Computed properties of TiTcCoSn (F-43m)

The starting structure is a calculated one from the Open Quantum Materials Database.

How was it computed?
Structure relaxed by r2SCAN in the program VASP. Also run on that structure: the hybrid HSE06 (VASP). Relaxed separately: PBEsol (Quantum ESPRESSO) and the machine-learned potential MACE-MPA-0.

Computing times, on virtual CPUs of a shared Intel Xeon server
Method | k-points | One run
r2SCAN (VASP) | 11×11×11 | not given
PBEsol (Quantum ESPRESSO) | 11×11×11 | 1.7 min on 8 CPUs
r2SCAN-L (VASP) | 11×11×11 | not given
TASK (VASP) | 11×11×11 | not given
HSE06 (VASP) | 10×10×10 | not given
MACE-MPA-0 | n/a | under 1 s on 1 CPU
One run is the wall time to compute the 4-atom cell from scratch, at fixed geometry with those k-points, plus any analysis of its bands, orbitals and charges, which differs between methods. HSE06 (VASP) takes its exact exchange from every second k-point along each axis.

The properties listed below are for a state with no moment on Co. The Fermi velocity is from interpolated bands, which at times puts it 10 to 20% too low. The density of states is a broadened average over interpolated bands, and can be 20% or more from the value at the Fermi level itself.

What does the calculation predict?
Property | Method and value
Band gap (eV) | r2SCAN gives 0.04, HSE06 gives 0.77, PBEsol gives 0.00
Formation energy (eV/atom) | r2SCAN gives −0.310, PBEsol gives −0.333, MACE-MPA-0 gives −0.302
Volume per atom (Å³) | r2SCAN gives 14.77, PBEsol gives 14.48, MACE-MPA-0 gives 14.94
Bulk modulus (GPa) | MACE-MPA-0 gives 190
Density of states at E_F (states/eV per atom) | PBEsol gives 0.22
Mean Fermi velocity (10⁵ m/s) | PBEsol gives 2.0

The r2SCAN gap is so narrow that the bands may be crossed or inverted.

What is known of its stability?
At 0 K, MACE-MPA-0 finds no imaginary vibration in a supercell of 32 atoms.

Where are the atoms?
The crystal is cubic (F-43m). Its primitive cell in extended XYZ format, in Å:
4
Lattice="0 3.091 3.091 3.091 0 3.091 3.091 3.091 0" pbc="T T T"
Ti 0 0 0
Co 1.546 1.546 1.546
Tc 4.637 4.637 4.637
Sn 3.091 3.091 3.091